Crystal record: Zr2CrHf2Mn (Cmcm)

This crystal was built from Zr2CrMn3 (P63/mmc) by replacing 66.7% of the Mn by Ti in an ordered pattern, then replacing Ti by Hf.

Method
The geometry is from PBEsol (our DFT code, 420 eV cutoff) under symmetry constraints. Values from the hybrid HSE06 (our DFT code) and the machine-learned potential PET-OMat-S follow a separate relaxation.

Computing times, on virtual CPUs of a shared AMD EPYC server
Method | k-points | One run
PBEsol (our DFT code) | 7×7×4 | 1.7 min on 1 CPU
MN15-L (VASP) | 7×7×4 | not given
r2SCAN (our DFT code) | 7×7×4 | 1.7 min on 1 CPU
HSE06 (our DFT code) | 7×7×4 | 68 s on 12 CPUs
HISS (our DFT code) | 7×7×4 | 72 s on 12 CPUs
PET-OMat-S | n/a | under 1 s on 1 CPU
One run is the wall time to compute the 12-atom cell from scratch, at fixed geometry with those k-points, plus any analysis of its bands, orbitals and charges, which differs between methods.

A machine-learned potential finds that this structure, once disturbed, distorts and gains at least 11 meV per atom. PBEsol: This metal's shear constants change too much with the k-mesh or smearing to give. The properties listed below are for a state with no moment on Cr or Mn. The formation energy's elemental references include antiferromagnetic fcc Mn. HSE06 tends to make a metal's bands too wide and its moments too large, so a GGA is often nearer to measurement. The density of states is a broadened average over interpolated bands, and can be 20% or more from the value at the Fermi level itself.

Properties
Property | Method and value
Formation energy (eV/atom) | PBEsol gives 0.058, HSE06 gives 0.556, PET-OMat-S gives 0.064
Volume per atom (Å³) | PBEsol gives 17.98, HSE06 gives 18.96, PET-OMat-S gives 18.75
Bulk modulus (GPa) | PBEsol gives 137, PET-OMat-S gives 103
Density of states within 0.4 eV of E_F (states/eV per atom) | PBEsol gives 1.14, HSE06 gives 0.71
Highest phonon at Γ (cm⁻¹) | PBEsol gives 276, PET-OMat-S gives 257

It has no band gap in PBEsol. It has none in HSE06 or HISS either.

Stability
At 0 K, PBEsol finds it unstable, with imaginary vibration at the zone centre (down to 89i cm⁻¹). In PBEsol it is unstable against its elements.

Structure
{"space_group": "Cmcm (No. 63)", "abc_angstrom": [5.9, 8.537, 8.566], "angles": [90, 90, 90], "sites": [["Cr", "4a", 0, 0, 0], ["Hf", "8g", 0.2448, 0.4217, 0.25], ["Mn", "4c", 0, 0.1635, 0.25], ["Zr", "8f", 0, 0.678, 0.0555]]}